Relaxed structures: Hf2TaGe2

Films of Hf2TaGe2 were cut with (100) or (101) faces. Each has the bulk's composition, and bare surfaces. Indices refer to the conventional cell of the ordered crystal (P4/mbm). The in-plane lattice was held at the bulk's, and all atoms relaxed.

The (100) surface of Hf2TaGe2 (P4/mbm), 10.3 Å film, relaxed in r2SCAN (VASP):
15
Lattice="6.9126 0 0 0 3.7248 0 0 0 22.2691" pbc="T T F"
Hf 4.812 0 6.635
Ge 2.569 1.862 6.633
Ta 0.043 1.862 7.663
Ge 4.342 1.862 8.558
Hf 2.259 0 8.845
Hf 5.707 0 9.939
Ge 0.902 1.862 10.219
Ta 3.456 1.862 11.135
Ge 6.01 1.862 12.05
Hf 1.206 0 12.33
Hf 4.654 0 13.424
Ge 2.571 1.862 13.711
Ta 6.87 1.862 14.606
Hf 2.1 0 15.635
Ge 4.343 1.862 15.636

The (100) surface of Hf2TaGe2 (P4/mbm), 10.3 Å film, relaxed in PBEsol (GPAW):
15
Lattice="6.8932 0 0 0 3.7059 0 0 0 22.2691" pbc="T T F"
Hf 4.826 0 6.641
Ge 2.559 1.853 6.634
Ta 0.04 1.853 7.691
Ge 4.326 1.853 8.561
Hf 2.256 0 8.851
Hf 5.693 0 9.937
Ge 0.904 1.853 10.226
Ta 3.447 1.853 11.135
Ge 5.99 1.853 12.043
Hf 1.2 0 12.332
Hf 4.637 0 13.418
Ge 2.567 1.853 13.708
Ta 6.853 1.853 14.579
Hf 2.067 0 15.628
Ge 4.334 1.853 15.635

The (101) surface of Hf2TaGe2 (P4/mbm), 9.8 Å film, relaxed in r2SCAN (VASP):
30
Lattice="6.9126 0 0 0 7.8523 0 0 0 22.2959" pbc="T T F"
Ge 2.445 6.119 6.565
Hf 5.56 2.091 6.785
Ge 4.333 7.655 7.277
Ta 6.908 6.716 7.419
Hf 1.207 4.075 7.716
Ge 1.027 1.3 7.916
Hf 4.616 4.949 8.101
Ta 3.497 2.086 8.768
Ge 6.071 2.907 9.208
Hf 2.282 7.128 9.247
Hf 5.679 0.199 9.748
Ge 2.585 4.393 9.923
Ta 0.021 5.246 10.255
Hf 1.248 2.288 10.844
Ge 4.364 5.972 10.76
Hf 4.704 3.312 11.452
Ge 0.908 7.48 11.536
Ta 3.477 0.353 12.041
Ge 6.042 1.207 12.373
Hf 2.223 5.4 12.548
Hf 5.738 6.324 13.049
Ge 2.615 2.693 13.088
Ta 0.041 3.514 13.527
Hf 1.16 0.651 14.195
Ge 4.484 4.299 14.379
Hf 4.663 1.525 14.58
Ta 3.452 6.736 14.877
Ge 0.876 5.796 15.019
Hf 2.104 3.509 15.511
Ge 5.902 7.333 15.731

The (101) surface of Hf2TaGe2 (P4/mbm), 9.8 Å film, relaxed in PBEsol (GPAW):
30
Lattice="6.8932 0 0 0 7.8263 0 0 0 22.2959" pbc="T T F"
Ge 2.433 6.104 6.584
Hf 5.543 2.1 6.793
Ge 4.322 7.635 7.31
Ta 6.882 6.688 7.451
Hf 1.199 4.049 7.726
Ge 1.028 1.288 7.918
Hf 4.607 4.932 8.126
Ta 3.487 2.082 8.774
Ge 6.056 2.894 9.22
Hf 2.277 7.109 9.263
Hf 5.671 0.199 9.754
Ge 2.574 4.376 9.93
Ta 0.021 5.225 10.264
Hf 1.245 2.274 10.842
Ge 4.354 5.956 10.76
Hf 4.692 3.307 11.454
Ge 0.907 7.451 11.535
Ta 3.467 0.356 12.032
Ge 6.021 1.205 12.366
Hf 2.224 5.382 12.542
Hf 5.724 6.298 13.033
Ge 2.609 2.688 13.076
Ta 0.041 3.5 13.521
Hf 1.16 0.649 14.17
Ge 4.474 4.294 14.378
Hf 4.646 1.532 14.57
Ta 3.435 6.719 14.845
Ge 0.876 5.773 14.986
Hf 2.096 3.481 15.503
Ge 5.88 7.304 15.711
